Relaxed structures: HfTe5

One point defect at a time was put into a sheet of HfTe5: Te vacancy (site 2 of 5); Te vacancy (site 3 of 5); Hf-on-Te antisite (site 5 of 5). The perfect cell has 30 atoms. Its lattice was held, and the atoms relaxed.

A sheet of HfTe5, relaxed in HSE06:
30
Lattice="9.5505 -7.5863 0 4.0824 11.4934 0 0 0 17.0835" pbc="T T F"
Te 10.198 -5.336 6.607
Te 9.105 -1.52 6.607
Te 8.011 2.296 6.607
Te 6.917 6.112 6.607
Te 5.824 9.928 6.607
Te 6.418 -2.29 6.944
Te 5.324 1.526 6.944
Te 12.687 1.571 6.944
Te 4.23 5.342 6.944
Te 11.594 5.387 6.944
Hf 8.471 -3.766 8.429
Hf 0.015 0.004 8.429
Hf 7.378 0.05 8.429
Hf 6.284 3.866 8.429
Hf 5.191 7.682 8.429
Te 4.017 -2.978 8.889
Te 2.923 0.838 8.889
Te 10.286 0.883 8.889
Te 1.83 4.654 8.889
Te 9.193 4.699 8.889
Te 6.184 -4.422 10.17
Te 5.09 -0.606 10.17
Te 3.997 3.21 10.17
Te 11.36 3.256 10.17
Te 2.903 7.026 10.17
Te 9.074 -5.658 10.624
Te 7.98 -1.842 10.624
Te 6.887 1.974 10.624
Te 5.793 5.79 10.624
Te 4.7 9.606 10.624

A sheet of HfTe5, relaxed in PBEsol:
30
Lattice="9.3548 -7.5294 0 3.9466 11.3415 0 0 0 17.0835" pbc="T T F"
Te 10.022 -5.296 6.607
Te 8.94 -1.522 6.607
Te 7.858 2.252 6.607
Te 6.777 6.026 6.607
Te 5.695 9.8 6.607
Te 6.163 -2.318 6.981
Te 5.082 1.456 6.981
Te 12.273 1.475 6.981
Te 4 5.231 6.981
Te 11.192 5.249 6.981
Hf 8.269 -3.756 8.377
Hf 7.188 0.018 8.377
Hf 6.106 3.792 8.377
Hf 13.297 3.811 8.377
Hf 5.024 7.566 8.377
Te 3.893 -2.969 8.894
Te 2.811 0.806 8.894
Te 10.003 0.825 8.894
Te 1.73 4.58 8.894
Te 8.921 4.599 8.894
Te 6.098 -4.379 10.221
Te 5.016 -0.605 10.221
Te 3.935 3.17 10.221
Te 11.126 3.189 10.221
Te 2.853 6.944 10.221
Te 8.97 -5.598 10.585
Te 7.889 -1.823 10.585
Te 6.807 1.951 10.585
Te 5.725 5.725 10.585
Te 4.644 9.499 10.585

A sheet of HfTe5, relaxed in r2SCAN:
30
Lattice="9.5583 -7.646 0 4.0575 11.5481 0 0 0 17.0835" pbc="T T F"
Te 10.204 -5.384 6.591
Te 9.104 -1.545 6.591
Te 8.003 2.294 6.591
Te 6.903 6.133 6.591
Te 5.803 9.971 6.591
Te 6.382 -2.325 6.948
Te 5.281 1.514 6.948
Te 12.639 1.545 6.948
Te 4.181 5.352 6.948
Te 11.539 5.384 6.948
Hf 8.465 -3.805 8.405
Hf 0.007 0.002 8.405
Hf 7.365 0.034 8.405
Hf 6.264 3.872 8.405
Hf 5.164 7.711 8.405
Te 4.009 -3.005 8.904
Te 2.908 0.834 8.904
Te 10.266 0.865 8.904
Te 1.808 4.672 8.904
Te 9.166 4.704 8.904
Te 6.21 -4.452 10.202
Te 5.109 -0.613 10.202
Te 4.009 3.226 10.202
Te 11.367 3.258 10.202
Te 2.909 7.065 10.202
Te 9.11 -5.698 10.614
Te 8.009 -1.859 10.614
Te 6.909 1.98 10.614
Te 5.809 5.819 10.614
Te 4.709 9.658 10.614

A neutral Te vacancy (site 2 of 5) in a sheet of HfTe5, 30-atom cell, relaxed in HSE06:
29
Lattice="9.5505 -7.5863 0 4.0824 11.4934 0 0 0 17.0835" pbc="T T F"
Te 9.091 -1.669 6.507
Te 5.742 1.643 6.502
Te 6.828 6.226 6.507
Te 8.362 2.394 6.597
Te 10.085 -5.398 6.676
Te 5.696 9.916 6.676
Te 6.392 -2.237 6.759
Te 4.238 5.279 6.759
Te 12.1 1.39 7.478
Te 11.001 5.226 7.478
Hf 7.526 0.072 8.223
Hf 6.423 3.92 8.223
Hf 8.266 -3.816 8.395
Hf 13.46 3.855 8.358
Hf 4.991 7.611 8.395
Te 3.697 -2.558 8.618
Te 1.782 4.123 8.618
Te 10.187 0.715 9.437
Te 9.021 4.785 9.437
Te 5.069 -0.086 9.899
Te 4.255 2.753 9.899
Te 5.905 -3.857 10.246
Te 2.967 6.395 10.246
Te 9.47 -5.65 10.521
Te 8.006 -1.811 10.472
Te 7.077 2.026 10.466
Te 5.833 5.772 10.472
Te 5.041 9.804 10.521
Te 12.074 3.458 10.857

A neutral Te vacancy (site 2 of 5) in a sheet of HfTe5, 30-atom cell, relaxed in PBEsol:
29
Lattice="9.3548 -7.5294 0 3.9466 11.3415 0 0 0 17.0835" pbc="T T F"
Te 9.922 -5.35 6.636
Te 8.961 -1.603 6.571
Te 5.459 1.562 6.627
Te 8.111 2.322 6.625
Te 6.753 6.101 6.571
Te 5.583 9.789 6.636
Te 6.219 -2.243 6.808
Te 4.089 5.192 6.808
Te 11.881 1.342 7.362
Te 10.789 5.151 7.362
Hf 7.296 0.047 8.28
Hf 6.214 3.821 8.28
Hf 13.178 3.774 8.325
Hf 8.137 -3.783 8.387
Hf 4.899 7.514 8.387
Te 3.678 -2.618 8.633
Te 1.734 4.165 8.633
Te 9.943 0.727 9.385
Te 8.819 4.646 9.385
Te 4.886 -0.181 9.953
Te 4.05 2.738 9.953
Te 5.838 -3.912 10.254
Te 2.881 6.406 10.254
Te 9.188 -5.615 10.506
Te 7.904 -1.804 10.491
Te 6.928 1.983 10.493
Te 5.75 5.713 10.491
Te 4.821 9.625 10.506
Te 11.554 3.309 10.639

A neutral Te vacancy (site 2 of 5) in a sheet of HfTe5, 30-atom cell, relaxed in r2SCAN:
29
Lattice="9.5583 -7.646 0 4.0575 11.5481 0 0 0 17.0835" pbc="T T F"
Te 9.084 -1.681 6.501
Te 5.678 1.625 6.53
Te 6.816 6.233 6.501
Te 8.31 2.379 6.571
Te 10.115 -5.445 6.67
Te 5.697 9.972 6.67
Te 6.37 -2.278 6.764
Te 4.197 5.301 6.764
Te 12.128 1.4 7.433
Te 11.03 5.232 7.433
Hf 7.496 0.047 8.228
Hf 6.384 3.926 8.228
Hf 8.276 -3.851 8.39
Hf 13.471 3.858 8.358
Hf 4.981 7.645 8.39
Te 3.719 -2.625 8.648
Te 1.765 4.192 8.648
Te 10.167 0.733 9.406
Te 9.013 4.759 9.406
Te 5.053 -0.12 9.93
Te 4.224 2.773 9.93
Te 5.914 -3.965 10.258
Te 2.917 6.491 10.258
Te 9.498 -5.68 10.52
Te 8.009 -1.841 10.476
Te 7.071 2.024 10.471
Te 5.819 5.8 10.476
Te 5.049 9.844 10.52
Te 12.07 3.457 10.86

A neutral Te vacancy (site 3 of 5) in a sheet of HfTe5, 30-atom cell, relaxed in HSE06:
29
Lattice="9.5505 -7.5863 0 4.0824 11.4934 0 0 0 17.0835" pbc="T T F"
Te 8.038 -5.955 6.433
Te 8.795 -1.441 6.351
Te 5.604 9.697 6.351
Te 7.822 2.169 6.626
Te 6.689 6.12 6.626
Te 1.109 2.382 6.772
Te 6.212 -2.386 6.887
Te 12.462 1.544 6.887
Te 4.904 1.49 7.514
Te 3.855 5.15 7.514
Hf 8.603 -3.591 8.142
Hf 0.22 -0.075 8.142
Te 9.308 4.732 8.15
Hf 7.179 -0.086 8.454
Hf 6.346 3.883 8.477
Hf 4.949 7.691 8.454
Te 10.007 0.983 8.844
Te 7.915 8.283 8.844
Te 2.792 0.746 9.384
Te 1.669 4.662 9.384
Te 6.533 -4.877 9.834
Te 11.415 3.826 9.834
Te 4.947 -1.04 10.29
Te 12.102 -0.268 10.29
Te 7.991 -1.978 10.516
Te 4.637 9.726 10.516
Te 7.386 2.113 10.607
Te 6.29 5.936 10.607
Te 4.921 3.475 10.972

A neutral Te vacancy (site 3 of 5) in a sheet of HfTe5, 30-atom cell, relaxed in PBEsol:
29
Lattice="9.3548 -7.5294 0 3.9466 11.3415 0 0 0 17.0835" pbc="T T F"
Te 8.675 -1.448 6.388
Te 5.51 9.597 6.388
Te 7.757 -5.945 6.498
Te 7.681 2.126 6.596
Te 6.559 6.039 6.596
Te 1.081 2.352 6.754
Te 6.027 -2.399 6.924
Te 12.114 1.472 6.924
Te 4.765 1.436 7.457
Te 3.72 5.08 7.457
Hf 8.4 -3.61 8.14
Hf 0.185 -0.056 8.14
Te 9.031 4.63 8.191
Hf 7.035 -0.104 8.413
Hf 6.158 3.807 8.434
Hf 4.831 7.589 8.413
Te 9.787 0.937 8.888
Te 7.716 8.163 8.888
Te 2.681 0.758 9.402
Te 1.594 4.551 9.402
Te 6.406 -4.791 9.9
Te 11.169 3.701 9.9
Te 4.939 -0.984 10.321
Te 2.587 7.225 10.321
Te 7.877 -1.942 10.51
Te 4.571 9.594 10.51
Te 7.152 2.036 10.569
Te 6.063 5.836 10.569
Te 4.608 3.363 10.812

A neutral Te vacancy (site 3 of 5) in a sheet of HfTe5, 30-atom cell, relaxed in r2SCAN:
29
Lattice="9.5583 -7.646 0 4.0575 11.5481 0 0 0 17.0835" pbc="T T F"
Te 8.799 -1.465 6.338
Te 5.587 9.742 6.338
Te 8.005 -6.014 6.43
Te 7.819 2.18 6.613
Te 6.687 6.132 6.613
Te 1.087 2.389 6.731
Te 6.189 -2.409 6.889
Te 12.432 1.514 6.889
Te 4.908 1.493 7.492
Te 3.854 5.172 7.492
Hf 8.595 -3.632 8.121
Hf 0.209 -0.076 8.121
Te 9.284 4.738 8.169
Hf 7.178 -0.097 8.439
Hf 4.937 7.723 8.439
Hf 6.333 3.892 8.484
Te 10.001 0.962 8.881
Te 7.893 8.32 8.881
Te 11.19 -2.991 9.383
Te 2.749 0.755 9.383
Te 6.568 -4.901 9.869
Te 11.434 3.829 9.869
Te 4.967 -1.029 10.313
Te 12.126 -0.304 10.313
Te 7.995 -1.987 10.511
Te 4.629 9.759 10.511
Te 7.381 2.099 10.611
Te 6.272 5.968 10.611
Te 4.892 3.479 10.974
